Relaxed structures: NbPO5

One point defect at a time was put into NbPO5: P vacancy; Nb vacancy; O interstitial. The perfect cell has 28 atoms. Its lattice was held, and the atoms relaxed.

A neutral P vacancy in NbPO5 (P4/nmm), 28-atom cell, spin-polarized, relaxed in PBEsol (VASP):
{"group": "I-42m", "cell": {"a": 9.114, "c": 8.119}, "sites": [["Nb", "8i", 0.2486, 0.2486, 0.1279], ["O", "8i", 0.0968, 0.0968, 0.6114], ["O", "8i", 0.1004, 0.1004, 0.0619], ["O", "8i", 0.2365, 0.2365, 0.3477], ["O", "16j", 0.0965, 0.4017, 0.1077], ["P", "2b", 0, 0, 0.5], ["P", "4c", 0, 0.5, 0]]}

A neutral Nb vacancy in NbPO5 (P4/nmm), 28-atom cell, spin-polarized, relaxed in PBEsol (VASP):
{"group": "I4mm", "cell": {"a": 9.114, "c": 8.119}, "sites": [["Nb", "2a", 0, 0, 0.3573], ["Nb", "4b", 0, 0.5, 0.1418], ["O", "2a", 0, 0, 0.1425], ["O", "2a", 0, 0, 0.6185], ["O", "4b", 0, 0.5, 0.3603], ["O", "8c", 0.1514, 0.1514, 0.3995], ["O", "8c", 0.1528, 0.1528, 0.8853], ["O", "16e", 0.1499, 0.3451, 0.1099], ["P", "8c", 0.2464, 0.2464, 0.9996]]}

A neutral O interstitial in NbPO5 (P4/nmm), 28-atom cell, relaxed in PBEsol (VASP):
29
Lattice="6.4448 0 4.0597 0 6.4448 4.0597 -6.4448 0 4.0597" pbc="T T T"
O 0.014 1.249 2.922
Nb -0.003 3.226 3.181
O -0.018 3.241 4.969
O 3.347 4.429 5.138
O -3.167 1.9 5.241
O 3.317 1.908 5.186
O -3.188 4.422 5.204
O -1.199 6.41 5.204
O 1.322 6.39 5.241
P 3.29 3.186 6.035
P -3.209 3.174 6.097
P 0.049 6.432 6.097
O -0.016 1.25 6.8
O 1.973 3.238 6.8
O -4.471 3.209 6.982
O -1.945 3.181 6.974
O 4.466 3.191 7.032
O 0.041 5.168 6.974
Nb 0.027 3.195 7.114
O -3.195 6.417 7.221
O 3.299 6.368 7.231
O 0.691 2.532 8.806
Nb -3.169 6.392 8.995
Nb 3.283 6.384 9.004
O -0.329 3.551 9.099
O -1.206 6.32 9.198
O 1.315 6.35 9.246
P 0.036 6.377 10.094
O 0.031 5.201 11.092
